Relaxed structures: PdSe6Cl2

One point defect at a time was put into PdSe6Cl2: Se vacancy (site 3 of 3); Pd vacancy; Cl-on-Pd antisite. The perfect cell has 36 atoms. Its lattice was held, and the atoms relaxed.

A neutral Se vacancy (site 3 of 3) in PdSe6Cl2 (P21/c), 36-atom cell, relaxed in r2SCAN+rVV10:
35
Lattice="8.5823 0 0.1124 4.2911 -8.4917 0.0562 -1.9967 0 -12.8111" pbc="T T T"
Se 1.434 -2.577 -12.764
Pd 10.743 -8.363 -12.557
Se 7.33 -6.386 -12.604
Se 5.749 -2.246 -12.596
Pd 2.248 -0.249 -12.58
Se 2.134 -4.365 -11.255
Cl -0.764 -0.148 -10.878
Se 6.1 -5.371 -10.801
Se 6.997 -3.222 -10.794
Cl 3.581 -0.567 -10.731
Se 5.054 -7.521 -8.258
Se 9.365 -7.438 -8.255
Cl 4.169 -4.483 -8.273
Cl 8.435 -4.486 -8.163
Se 1.658 -1.182 -8.196
Se 5.946 -1.113 -8.159
Se 6.276 -6.541 -6.439
Se 10.564 -6.523 -6.396
Pd 5.461 -4.254 -6.363
Pd 1.168 -4.249 -6.392
Se 0.384 -1.964 -6.313
Se 4.694 -1.948 -6.295
Se 5.061 -7.361 -4.542
Se 9.329 -7.348 -4.514
Cl 2.471 -3.999 -4.499
Se 1.61 -1.037 -4.472
Cl 6.723 -4.011 -4.43
Se 5.906 -1.015 -4.443
Se 3.825 -5.297 -1.982
Se 4.71 -3.155 -1.874
Cl 11.455 -8.186 -1.662
Se 8.131 -5.381 -1.656
Cl 7.166 -8.4 -1.566
Se 8.972 -3.22 -1.644
Se 4.977 -6.028 -0.032

A neutral Se vacancy (site 3 of 3) in PdSe6Cl2 (P21/c), 36-atom cell, relaxed in rVV10:
35
Lattice="8.6698 0 0.125 4.3349 -8.6659 0.0625 -2.0368 0 -12.7415" pbc="T T T"
Se 1.388 -2.633 -12.682
Pd 10.862 -8.53 -12.473
Se 7.408 -6.538 -12.516
Se 5.764 -2.271 -12.53
Pd 2.237 -0.269 -12.495
Se 2.009 -4.528 -11.128
Cl -0.775 -0.213 -10.776
Se 6.147 -5.476 -10.676
Se 7.049 -3.272 -10.687
Cl 3.597 -0.635 -10.627
Se 5.098 -7.667 -8.256
Cl 4.185 -4.612 -8.262
Se 9.464 -7.571 -8.243
Cl 8.568 -4.604 -8.183
Se 1.678 -1.202 -8.199
Se 5.985 -1.135 -8.156
Se 6.37 -6.66 -6.401
Pd 1.175 -4.327 -6.356
Se 10.695 -6.644 -6.337
Pd 5.5 -4.34 -6.322
Se 0.347 -2.003 -6.282
Se 4.69 -1.992 -6.252
Se 5.13 -7.499 -4.45
Se 9.42 -7.492 -4.411
Cl 2.452 -4.041 -4.404
Cl 6.783 -4.046 -4.362
Se 1.61 -1.062 -4.388
Se 5.95 -1.039 -4.359
Se 3.886 -5.414 -2.008
Se 4.771 -3.218 -1.878
Cl 11.6 -8.29 -1.678
Se 8.207 -5.507 -1.679
Se 9.059 -3.296 -1.688
Cl 7.238 -8.534 -1.585
Se 5.065 -6.139 0.012

A neutral Pd vacancy in PdSe6Cl2 (P21/c), 36-atom cell, relaxed in r2SCAN+rVV10:
{"group": "P-1", "cell": {"a": 8.583, "b": 9.515, "c": 12.966, "alpha": 85.68, "beta": 80.39, "gamma": 63.19}, "sites": [["Cl", "2i", 0.1167, 0.5253, 0.6422], ["Cl", "2i", 0.1275, 0.9677, 0.1495], ["Cl", "2i", 0.3683, 0.0295, 0.853], ["Cl", "2i", 0.3777, 0.4951, 0.3308], ["Pd", "1a", 0, 0, 0], ["Pd", "1d", 0.5, 0, 0], ["Pd", "1g", 0, 0.5, 0.5], ["Se", "2i", 0.0477, 0.7278, 0.0072], ["Se", "2i", 0.109, 0.1296, 0.6437], ["Se", "2i", 0.1581, 0.1198, 0.3553], ["Se", "2i", 0.2088, 0.6111, 0.1606], ["Se", "2i", 0.2243, 0.3641, 0.1405], ["Se", "2i", 0.2252, 0.2294, 0.4911], ["Se", "2i", 0.2743, 0.6314, 0.8596], ["Se", "2i", 0.2961, 0.38, 0.8485], ["Se", "2i", 0.3093, 0.7383, 0.5049], ["Se", "2i", 0.332, 0.8711, 0.6436], ["Se", "2i", 0.3828, 0.8642, 0.3546], ["Se", "2i", 0.4535, 0.2705, 0.9941]]}

A neutral Pd vacancy in PdSe6Cl2 (P21/c), 36-atom cell, relaxed in rVV10:
{"group": "P-1", "cell": {"a": 8.671, "b": 9.69, "c": 12.903, "alpha": 85.58, "beta": 80.09, "gamma": 63.42}, "sites": [["Cl", "2i", 0.0905, 0.0385, 0.1525], ["Cl", "2i", 0.1211, 0.4942, 0.6653], ["Cl", "2i", 0.3538, 0.5314, 0.3556], ["Cl", "2i", 0.4028, 0.9644, 0.8497], ["Pd", "1a", 0, 0, 0], ["Pd", "1d", 0.5, 0, 0], ["Pd", "1h", 0.5, 0.5, 0.5], ["Se", "2i", 0.0401, 0.264, 0.5081], ["Se", "2i", 0.0923, 0.6297, 0.1454], ["Se", "2i", 0.1812, 0.6127, 0.8378], ["Se", "2i", 0.2023, 0.1307, 0.6478], ["Se", "2i", 0.2278, 0.7287, 0.9948], ["Se", "2i", 0.2388, 0.1395, 0.3512], ["Se", "2i", 0.2422, 0.8695, 0.6499], ["Se", "2i", 0.2736, 0.2694, 0.0045], ["Se", "2i", 0.2776, 0.8808, 0.3535], ["Se", "2i", 0.3245, 0.3775, 0.1548], ["Se", "2i", 0.4142, 0.3638, 0.8548], ["Se", "2i", 0.4599, 0.7699, 0.4917]]}

A neutral Cl-on-Pd antisite in PdSe6Cl2 (P21/c), 36-atom cell, spin-polarized, relaxed in r2SCAN+rVV10:
36
Lattice="8.5823 0 0.1124 4.2911 -8.4917 0.0562 -1.9967 0 -12.8111" pbc="T T T"
Pd 6.632 -8.46 -12.684
Se 1.566 -2.255 -12.574
Se 5.995 -5.45 -11.037
Se 1.853 -5.356 -10.928
Cl -0.815 -0.354 -10.922
Cl 3.648 -0.196 -10.841
Se 6.834 -3.328 -10.656
Se 2.756 -3.231 -10.718
Cl 8.006 -4.01 -8.713
Se 5.005 -7.464 -8.236
Se 9.268 -7.532 -8.165
Cl 4.129 -4.561 -8.188
Se 1.552 -1.142 -8.167
Se 5.754 -1.217 -8.094
Se 6.238 -6.534 -6.399
Se 10.555 -6.707 -6.294
Cl 9.713 -4.66 -6.326
Pd 5.421 -4.266 -6.295
Se 0.289 -1.944 -6.335
Se 4.546 -2.014 -6.168
Se 5.013 -7.303 -4.488
Se 1.489 -1.039 -4.519
Se 9.259 -7.43 -4.397
Cl 6.743 -3.957 -4.417
Se 5.852 -1.086 -4.383
Cl 2.845 -3.906 -3.971
Se 8.226 -5.261 -1.915
Se 3.964 -5.116 -1.902
Cl 7.356 -8.261 -1.8
Cl 11.644 -8.071 -1.84
Se 9.092 -3.101 -1.796
Se 4.927 -3.026 -1.546
Se 5.11 -6.193 0.032
Se 9.385 -6.161 -0.011
Se 7.765 -2.272 -0.033
Pd 12.849 -8.48 0.097

A neutral Cl-on-Pd antisite in PdSe6Cl2 (P21/c), 36-atom cell, spin-polarized, relaxed in rVV10:
36
Lattice="8.6698 0 0.125 4.3349 -8.6659 0.0625 -2.0368 0 -12.7415" pbc="T T T"
Se 3.16 -6.348 -12.659
Se 1.523 -2.292 -12.524
Se 6.057 -5.586 -10.903
Se 1.82 -5.455 -10.797
Cl -0.823 -0.427 -10.834
Cl 3.635 -0.255 -10.747
Se 6.901 -3.399 -10.577
Se 2.753 -3.288 -10.613
Cl 8.164 -4.171 -8.616
Se 5.033 -7.656 -8.231
Se 9.332 -7.657 -8.173
Cl 4.158 -4.714 -8.208
Se 1.53 -1.21 -8.178
Se 5.768 -1.229 -8.109
Se 6.32 -6.67 -6.372
Se 10.701 -6.848 -6.272
Pd 5.474 -4.355 -6.293
Se 0.258 -2.044 -6.281
Cl 9.881 -4.696 -6.2
Se 4.541 -2.072 -6.135
Se 5.03 -7.43 -4.432
Cl 6.808 -4.01 -4.378
Se 1.484 -1.045 -4.449
Se 9.362 -7.584 -4.33
Se 5.9 -1.119 -4.316
Cl 2.84 -3.718 -3.865
Se 8.311 -5.36 -1.949
Se 4.032 -5.266 -1.852
Cl 7.407 -8.372 -1.835
Cl 11.739 -8.194 -1.824
Se 9.195 -3.156 -1.817
Se 5.019 -3.11 -1.553
Se 9.503 -6.302 -0.002
Se 7.792 -2.318 -0.015
Pd 12.967 -8.663 0.131
Pd 8.698 -8.634 0.122
